Crystal record: SbInS2Te (Imm2)

SbInS2Te was derived from SbGaS2Te (Imm2; itself made from Ga2S2Te by substitution) by replacing Ga by In.

We optimised the atoms and lattice with plane-wave PBE in our DFT code, keeping the symmetry. We then ran the hybrid HSE06 (VASP) on the result. For comparison we relaxed it with the machine-learned potential PET-OMAD-S.

Computing times, on virtual CPUs of a shared Intel Xeon (Granite Rapids) server
Method | k-points | One run
PBE (our DFT code) | 4×4×4 | 1.9 min on 1 CPU
r2SCAN+rVV10 (VASP) | 4×4×4 | not given
HSE06 (VASP) | 2×2×2 | not given
PET-OMAD-S | n/a | under 1 s on 1 CPU
One run is the wall time to compute the 10-atom cell from scratch, at fixed geometry with those k-points, plus any analysis of its bands, orbitals and charges, which differs between methods.

A machine-learned potential finds that this structure, once disturbed, distorts and gains at least 110 meV per atom. Spin-orbit coupling is left out of the properties listed below, though the crystal holds Te. The formation energy's elemental references include the S8 molecule.

The crystal is orthorhombic (Imm2). Its primitive cell in JSON:
{"lattice_angstrom": [[-4.5384, 3.9039, 4.8635], [4.5384, -3.9039, 4.8635], [4.5384, 3.9039, -4.8635]], "species": ["S", "S", "S", "S", "In", "In", "Sb", "Sb", "Te", "Te"], "fractional": [[0.389, 0.6734, 0.2845], [0.9032, 0.162, 0.7412], [0.4208, 0.162, 0.2588], [0.389, 0.1045, 0.7155], [0.6233, 0.9033, 0.72], [0.1833, 0.9033, 0.28], [0.1387, 0.3462, 0.2075], [0.1387, 0.9312, 0.7925], [0.0183, 0.5183, 0.5], [0.7289, 0.7289, 0.0]]}

At 0 K, PBE finds it unstable, with imaginary vibration at the zone centre (down to 139i cm⁻¹).

Property | PBE | HSE06 | PET-OMAD-S
Band gap (eV) | 0.28 | 0.61 | n/a
Formation energy (eV/atom) | −0.152 | n/a | −0.123
Volume per atom (Å³) | 34.47 | n/a | 31.55
Highest TO phonon at Γ (cm⁻¹) | 289 | n/a | 313

The PBE gap is so narrow that the bands may be crossed or inverted.